Relaxed structures: Cu2HgSnSe4

A uniaxial stress strained Cu2HgSnSe4 along [001]. Positive strain is tensile. The atoms and the rest of the lattice relaxed, so that the only stress is the imposed one.

Cu2HgSnSe4 (I-42m), relaxed in LDA (VASP):
{"group": "I-42m", "cell": {"a": 5.763, "c": 11.338}, "sites": [["Cu", "4d", 0, 0.5, 0.25], ["Hg", "2a", 0, 0, 0], ["Se", "8i", 0.2451, 0.2451, 0.6439], ["Sn", "2b", 0, 0, 0.5]]}

Cu2HgSnSe4 (I-42m), relaxed in rSCAN (VASP):
{"group": "I-42m", "cell": {"a": 5.866, "c": 11.485}, "sites": [["Cu", "4d", 0, 0.5, 0.25], ["Hg", "2a", 0, 0, 0], ["Se", "8i", 0.2422, 0.2422, 0.6419], ["Sn", "2b", 0, 0, 0.5]]}

Cu2HgSnSe4 (I-42m), +1.5% uniaxial strain along [001], relaxed in r2SCAN (VASP):
{"group": "I-42m", "cell": {"a": 5.833, "c": 11.659}, "sites": [["Cu", "4d", 0, 0.5, 0.25], ["Hg", "2a", 0, 0, 0], ["Se", "8i", 0.2424, 0.2424, 0.6413], ["Sn", "2b", 0, 0, 0.5]]}

Cu2HgSnSe4 (I-42m), +1.5% uniaxial strain along [001], relaxed in PBEsol (Quantum ESPRESSO) (doubtful):
{"group": "I-42m", "cell": {"a": 5.784, "c": 11.58}, "sites": [["Cu", "4d", 0, 0.5, 0.25], ["Hg", "2a", 0, 0, 0], ["Se", "8i", 0.2448, 0.2448, 0.6431], ["Sn", "2b", 0, 0, 0.5]]}

Cu2HgSnSe4 (I-42m), +3% uniaxial strain along [001], relaxed in r2SCAN (VASP):
{"group": "I-42m", "cell": {"a": 5.799, "c": 11.832}, "sites": [["Cu", "4d", 0, 0.5, 0.25], ["Hg", "2a", 0, 0, 0], ["Se", "8i", 0.2425, 0.2425, 0.6409], ["Sn", "2b", 0, 0, 0.5]]}

Cu2HgSnSe4 (I-42m), +3% uniaxial strain along [001], relaxed in PBEsol (Quantum ESPRESSO) (doubtful):
{"group": "I-42m", "cell": {"a": 5.755, "c": 11.752}, "sites": [["Cu", "4d", 0, 0.5, 0.25], ["Hg", "2a", 0, 0, 0], ["Se", "8i", 0.2449, 0.2449, 0.6427], ["Sn", "2b", 0, 0, 0.5]]}

Cu2HgSnSe4 (I-42m), +4.5% uniaxial strain along [001], relaxed in r2SCAN (VASP):
{"group": "I-42m", "cell": {"a": 5.766, "c": 12.004}, "sites": [["Cu", "4d", 0, 0.5, 0.25], ["Hg", "2a", 0, 0, 0], ["Se", "8i", 0.2426, 0.2426, 0.6404], ["Sn", "2b", 0, 0, 0.5]]}

Cu2HgSnSe4 (I-42m), +4.5% uniaxial strain along [001], relaxed in PBEsol (Quantum ESPRESSO) (doubtful):
{"group": "I-42m", "cell": {"a": 5.721, "c": 11.923}, "sites": [["Cu", "4d", 0, 0.5, 0.25], ["Hg", "2a", 0, 0, 0], ["Se", "8i", 0.245, 0.245, 0.6422], ["Sn", "2b", 0, 0, 0.5]]}

Cu2HgSnSe4 (I-42m), +4.5% uniaxial strain along [001], relaxed in LDA (VASP):
{"group": "I-42m", "cell": {"a": 5.66, "c": 11.847}, "sites": [["Cu", "4d", 0, 0.5, 0.25], ["Hg", "2a", 0, 0, 0], ["Se", "8i", 0.2454, 0.2454, 0.6426], ["Sn", "2b", 0, 0, 0.5]]}

Cu2HgSnSe4 (I-42m), +4.5% uniaxial strain along [001], relaxed in rSCAN (VASP):
{"group": "I-42m", "cell": {"a": 5.765, "c": 12.002}, "sites": [["Cu", "4d", 0, 0.5, 0.25], ["Hg", "2a", 0, 0, 0], ["Se", "8i", 0.2425, 0.2425, 0.6405], ["Sn", "2b", 0, 0, 0.5]]}

Cu2HgSnSe4 (I-42m), +4.5% uniaxial strain along [001], other dimensions held, relaxed in r2SCAN (VASP):
{"group": "I-42m", "cell": {"a": 5.868, "c": 12.004}, "sites": [["Cu", "4d", 0, 0.5, 0.25], ["Hg", "2a", 0, 0, 0], ["Se", "8i", 0.2419, 0.2419, 0.6403], ["Sn", "2b", 0, 0, 0.5]]}

Cu2HgSnSe4 (I-42m), +4.5% uniaxial strain along [001], other dimensions held, relaxed in PBEsol (Quantum ESPRESSO) (doubtful):
{"group": "I-42m", "cell": {"a": 5.819, "c": 11.923}, "sites": [["Cu", "4d", 0, 0.5, 0.25], ["Hg", "2a", 0, 0, 0], ["Se", "8i", 0.2445, 0.2445, 0.6422], ["Sn", "2b", 0, 0, 0.5]]}
